Relaxed structures: MgZnO2

A uniaxial stress strained MgZnO2 along [100]. Positive strain is tensile. Indices refer to the conventional cell of the ordered crystal (P4/mmm). On the cubic axes of the simpler crystal in which Mg and Zn aren't told apart, [100] is of the type <110>. The atoms and the rest of the lattice relaxed, so that the only stress is the imposed one.

MgZnO2 (P4/mmm), -1.5% uniaxial strain along [100], relaxed in PBEsol (VASP):
{"group": "Pmmm", "cell": {"a": 2.959, "b": 3.01, "c": 4.262}, "sites": [["Mg", "1a", 0, 0, 0], ["O", "1c", 0, 0, 0.5], ["O", "1f", 0.5, 0.5, 0], ["Zn", "1h", 0.5, 0.5, 0.5]]}

MgZnO2 (P4/mmm), -3% uniaxial strain along [100], relaxed in PBEsol (VASP):
{"group": "Pmmm", "cell": {"a": 2.914, "b": 3.018, "c": 4.285}, "sites": [["Mg", "1a", 0, 0, 0], ["O", "1c", 0, 0, 0.5], ["O", "1f", 0.5, 0.5, 0], ["Zn", "1h", 0.5, 0.5, 0.5]]}

MgZnO2 (P4/mmm), -4.5% uniaxial strain along [100], relaxed in PBEsol (VASP):
{"group": "Pmmm", "cell": {"a": 2.869, "b": 3.027, "c": 4.307}, "sites": [["Mg", "1a", 0, 0, 0], ["O", "1c", 0, 0, 0.5], ["O", "1f", 0.5, 0.5, 0], ["Zn", "1h", 0.5, 0.5, 0.5]]}

MgZnO2 (P4/mmm), -4.5% uniaxial strain along [100], other dimensions held, relaxed in PBEsol (VASP):
{"group": "Pmmm", "cell": {"a": 2.869, "b": 3.004, "c": 4.238}, "sites": [["Mg", "1a", 0, 0, 0], ["O", "1c", 0, 0, 0.5], ["O", "1f", 0.5, 0.5, 0], ["Zn", "1h", 0.5, 0.5, 0.5]]}
